Relaxed structures: MgGeO3

In MgGeO3, one Mg atom in 8 was replaced by Na, Cu or Au. All runs used one cell of 40 atoms, in which the atoms and the lattice relaxed.

MgGeO3 (R-3), relaxed in B3LYP:
{"group": "R-3", "cell": {"a": 4.974, "c": 13.842}, "sites": [["Ge", "6c", 0, 0, 0.3465], ["Mg", "6c", 0, 0, 0.1409], ["O", "18f", 0.0175, 0.3757, 0.9229]]}

Na substituting for Mg in MgGeO3 (R-3), 1 in 8, spin-polarized, relaxed in r2SCAN:
{"group": "R3", "cell": {"a": 9.914, "c": 13.89}, "sites": [["Ge", "3a", 0, 0, 0.3468], ["Ge", "3a", 0, 0, 0.6552], ["Ge", "9b", 0.1657, 0.3336, 0.6791], ["Ge", "9b", 0.1677, 0.336, 0.9883], ["Mg", "3a", 0, 0, 0.1425], ["Mg", "9b", 0.1667, 0.334, 0.1924], ["Mg", "9b", 0.1677, 0.8308, 0.4754], ["Na", "3a", 0, 0, 0.8621], ["O", "9b", 0.0083, 0.3213, 0.0797], ["O", "9b", 0.009, 0.8223, 0.0758], ["O", "9b", 0.0111, 0.85, 0.7383], ["O", "9b", 0.0204, 0.1731, 0.5879], ["O", "9b", 0.0223, 0.673, 0.5883], ["O", "9b", 0.1409, 0.4648, 0.5912], ["O", "9b", 0.1557, 0.0106, 0.2575], ["O", "9b", 0.1757, 0.1548, 0.4107]]}

Na substituting for Mg in MgGeO3 (R-3), 1 in 8, spin-polarized, relaxed in PBEsol:
{"group": "R3", "cell": {"a": 9.954, "c": 13.912}, "sites": [["Ge", "3a", 0, 0, 0.347], ["Ge", "3a", 0, 0, 0.6547], ["Ge", "9b", 0.1654, 0.3336, 0.679], ["Ge", "9b", 0.1675, 0.3358, 0.9881], ["Mg", "3a", 0, 0, 0.142], ["Mg", "9b", 0.1666, 0.334, 0.1929], ["Mg", "9b", 0.1678, 0.8311, 0.475], ["Na", "3a", 0, 0, 0.8633], ["O", "9b", 0.0087, 0.3212, 0.0801], ["O", "9b", 0.0092, 0.8222, 0.0761], ["O", "9b", 0.011, 0.8501, 0.7385], ["O", "9b", 0.0207, 0.1734, 0.5877], ["O", "9b", 0.0226, 0.6734, 0.5879], ["O", "9b", 0.1407, 0.4644, 0.5907], ["O", "9b", 0.1553, 0.0106, 0.2573], ["O", "9b", 0.1761, 0.1548, 0.4111]]}

Na substituting for Mg in MgGeO3 (R-3), 1 in 8, spin-polarized, relaxed in r2SCAN+D3(BJ):
{"group": "R3", "cell": {"a": 9.885, "c": 13.831}, "sites": [["Ge", "3a", 0, 0, 0.347], ["Ge", "3a", 0, 0, 0.6555], ["Ge", "9b", 0.1658, 0.3336, 0.6793], ["Ge", "9b", 0.1677, 0.336, 0.9881], ["Mg", "3a", 0, 0, 0.1427], ["Mg", "9b", 0.1668, 0.334, 0.1921], ["Mg", "9b", 0.1678, 0.8308, 0.4755], ["Na", "3a", 0, 0, 0.8621], ["O", "9b", 0.0083, 0.3214, 0.0798], ["O", "9b", 0.0091, 0.8227, 0.0759], ["O", "9b", 0.0111, 0.85, 0.7387], ["O", "9b", 0.0204, 0.1732, 0.5877], ["O", "9b", 0.0221, 0.6729, 0.5881], ["O", "9b", 0.141, 0.4649, 0.5909], ["O", "9b", 0.1556, 0.0103, 0.2574], ["O", "9b", 0.1757, 0.155, 0.4109]]}

Na substituting for Mg in MgGeO3 (R-3), 1 in 8, spin-polarized, relaxed in B3LYP:
{"group": "R3", "cell": {"a": 9.974, "c": 14.009}, "sites": [["Ge", "3a", 0, 0, 0.3469], ["Ge", "3a", 0, 0, 0.6565], ["Ge", "9b", 0.1665, 0.8327, 0.6801], ["Ge", "9b", 0.1679, 0.3367, 0.9884], ["Mg", "3a", 0, 0, 0.142], ["Mg", "9b", 0.1669, 0.8331, 0.193], ["Mg", "9b", 0.1674, 0.8305, 0.4744], ["Na", "3a", 0, 0, 0.8622], ["O", "9b", 0.0077, 0.321, 0.0792], ["O", "9b", 0.0097, 0.8233, 0.0754], ["O", "9b", 0.0112, 0.8501, 0.738], ["O", "9b", 0.0207, 0.1735, 0.5875], ["O", "9b", 0.0224, 0.6723, 0.5886], ["O", "9b", 0.1404, 0.4632, 0.5915], ["O", "9b", 0.1556, 0.0102, 0.2579], ["O", "9b", 0.1757, 0.1546, 0.4103]]}

Cu substituting for Mg in MgGeO3 (R-3), 1 in 8, spin-polarized, relaxed in r2SCAN:
{"group": "R3", "cell": {"a": 9.885, "c": 13.764}, "sites": [["Cu", "3a", 0, 0, 0.8608], ["Ge", "3a", 0, 0, 0.3465], ["Ge", "3a", 0, 0, 0.6542], ["Ge", "9b", 0.1661, 0.8321, 0.9874], ["Ge", "9b", 0.1666, 0.3337, 0.6795], ["Mg", "3a", 0, 0, 0.1415], ["Mg", "9b", 0.1668, 0.3337, 0.1919], ["Mg", "9b", 0.1678, 0.3358, 0.4752], ["O", "9b", 0.0087, 0.8209, 0.0771], ["O", "9b", 0.0089, 0.3208, 0.0773], ["O", "9b", 0.012, 0.8537, 0.7428], ["O", "9b", 0.0214, 0.1757, 0.5892], ["O", "9b", 0.0214, 0.6755, 0.5893], ["O", "9b", 0.1529, 0.4781, 0.5892], ["O", "9b", 0.1578, 0.0126, 0.2561], ["O", "9b", 0.1754, 0.1548, 0.4107]]}

Cu substituting for Mg in MgGeO3 (R-3), 1 in 8, spin-polarized, relaxed in PBEsol:
{"group": "R3", "cell": {"a": 9.922, "c": 13.785}, "sites": [["Cu", "3a", 0, 0, 0.8609], ["Ge", "3a", 0, 0, 0.3467], ["Ge", "3a", 0, 0, 0.6542], ["Ge", "9b", 0.1659, 0.832, 0.9872], ["Ge", "9b", 0.1666, 0.3339, 0.6796], ["Mg", "3a", 0, 0, 0.141], ["Mg", "9b", 0.1668, 0.3337, 0.1923], ["Mg", "9b", 0.168, 0.3362, 0.4749], ["O", "9b", 0.0091, 0.8208, 0.0776], ["O", "9b", 0.0093, 0.3208, 0.0775], ["O", "9b", 0.0122, 0.8543, 0.7432], ["O", "9b", 0.0217, 0.676, 0.589], ["O", "9b", 0.0218, 0.1761, 0.5889], ["O", "9b", 0.1534, 0.4784, 0.5887], ["O", "9b", 0.1576, 0.0127, 0.2557], ["O", "9b", 0.1757, 0.1549, 0.4111]]}

Cu substituting for Mg in MgGeO3 (R-3), 1 in 8, spin-polarized, relaxed in r2SCAN+D3(BJ):
{"group": "R3", "cell": {"a": 9.858, "c": 13.706}, "sites": [["Cu", "3a", 0, 0, 0.8606], ["Ge", "3a", 0, 0, 0.3466], ["Ge", "3a", 0, 0, 0.6541], ["Ge", "9b", 0.1661, 0.8321, 0.9873], ["Ge", "9b", 0.1666, 0.3337, 0.6796], ["Mg", "3a", 0, 0, 0.1416], ["Mg", "9b", 0.1668, 0.3336, 0.1917], ["Mg", "9b", 0.1677, 0.3357, 0.4754], ["O", "9b", 0.0087, 0.8211, 0.0773], ["O", "9b", 0.009, 0.321, 0.0775], ["O", "9b", 0.0118, 0.8535, 0.743], ["O", "9b", 0.0212, 0.1757, 0.589], ["O", "9b", 0.0213, 0.6756, 0.5891], ["O", "9b", 0.153, 0.4782, 0.589], ["O", "9b", 0.1578, 0.0124, 0.256], ["O", "9b", 0.1754, 0.155, 0.4109]]}

Au substituting for Mg in MgGeO3 (R-3), 1 in 8, spin-polarized, relaxed in r2SCAN:
{"group": "R3", "cell": {"a": 9.95, "c": 13.935}, "sites": [["Au", "3a", 0, 0, 0.867], ["Ge", "3a", 0, 0, 0.3461], ["Ge", "3a", 0, 0, 0.6511], ["Ge", "9b", 0.0008, 0.4994, 0.3458], ["Ge", "9b", 0.1676, 0.8301, 0.9898], ["Mg", "3a", 0, 0, 0.1414], ["Mg", "9b", 0.0001, 0.4994, 0.8603], ["Mg", "9b", 0.1666, 0.8331, 0.475], ["O", "9b", 0.0073, 0.8472, 0.7364], ["O", "9b", 0.0081, 0.3207, 0.0793], ["O", "9b", 0.0085, 0.8218, 0.0752], ["O", "9b", 0.0214, 0.174, 0.5879], ["O", "9b", 0.0229, 0.6733, 0.5886], ["O", "9b", 0.1362, 0.4618, 0.5908], ["O", "9b", 0.1557, 0.0113, 0.2581], ["O", "9b", 0.1751, 0.1537, 0.4111]]}

Au substituting for Mg in MgGeO3 (R-3), 1 in 8, spin-polarized, relaxed in PBEsol:
{"group": "R3", "cell": {"a": 9.983, "c": 13.953}, "sites": [["Au", "3a", 0, 0, 0.8667], ["Ge", "3a", 0, 0, 0.3463], ["Ge", "3a", 0, 0, 0.6511], ["Ge", "9b", 0.0006, 0.4993, 0.3458], ["Ge", "9b", 0.1673, 0.8301, 0.9897], ["Mg", "3a", 0, 0, 0.141], ["Mg", "9b", 0.0001, 0.4995, 0.8607], ["Mg", "9b", 0.1669, 0.8329, 0.4747], ["O", "9b", 0.0073, 0.8477, 0.7368], ["O", "9b", 0.0085, 0.3205, 0.0794], ["O", "9b", 0.0088, 0.8217, 0.0758], ["O", "9b", 0.0219, 0.1746, 0.5876], ["O", "9b", 0.0231, 0.6739, 0.5884], ["O", "9b", 0.137, 0.4625, 0.5901], ["O", "9b", 0.1555, 0.0115, 0.2577], ["O", "9b", 0.1754, 0.1538, 0.4115]]}

Au substituting for Mg in MgGeO3 (R-3), 1 in 8, spin-polarized, relaxed in r2SCAN+D3(BJ):
{"group": "R3", "cell": {"a": 9.923, "c": 13.873}, "sites": [["Au", "3a", 0, 0, 0.8673], ["Ge", "3a", 0, 0, 0.3463], ["Ge", "3a", 0, 0, 0.6511], ["Ge", "9b", 0.0009, 0.4994, 0.3459], ["Ge", "9b", 0.1676, 0.8301, 0.9896], ["Mg", "3a", 0, 0, 0.1417], ["Mg", "9b", 0.0001, 0.4995, 0.8601], ["Mg", "9b", 0.1665, 0.8331, 0.4752], ["O", "9b", 0.007, 0.8469, 0.7365], ["O", "9b", 0.0082, 0.3208, 0.0795], ["O", "9b", 0.0085, 0.822, 0.0754], ["O", "9b", 0.0212, 0.1739, 0.5878], ["O", "9b", 0.0228, 0.6733, 0.5883], ["O", "9b", 0.1359, 0.4615, 0.5905], ["O", "9b", 0.1556, 0.011, 0.2578], ["O", "9b", 0.1751, 0.1539, 0.4113]]}

Au substituting for Mg in MgGeO3 (R-3), 1 in 8, spin-polarized, relaxed in B3LYP:
{"group": "R3", "cell": {"a": 10.015, "c": 14.053}, "sites": [["Au", "3a", 0, 0, 0.8654], ["Ge", "3a", 0, 0, 0.346], ["Ge", "3a", 0, 0, 0.6497], ["Ge", "9b", 0.0006, 0.4993, 0.3461], ["Ge", "9b", 0.1675, 0.8301, 0.9898], ["Mg", "3a", 0, 0, 0.1405], ["Mg", "9b", 0.0005, 0.4995, 0.8612], ["Mg", "9b", 0.0005, 0.5006, 0.1409], ["O", "9b", 0.0073, 0.847, 0.7357], ["O", "9b", 0.0077, 0.3209, 0.0792], ["O", "9b", 0.0085, 0.8216, 0.0753], ["O", "9b", 0.021, 0.1739, 0.5879], ["O", "9b", 0.0227, 0.6732, 0.589], ["O", "9b", 0.1373, 0.4627, 0.592], ["O", "9b", 0.1558, 0.0113, 0.2584], ["O", "9b", 0.1751, 0.1536, 0.4106]]}
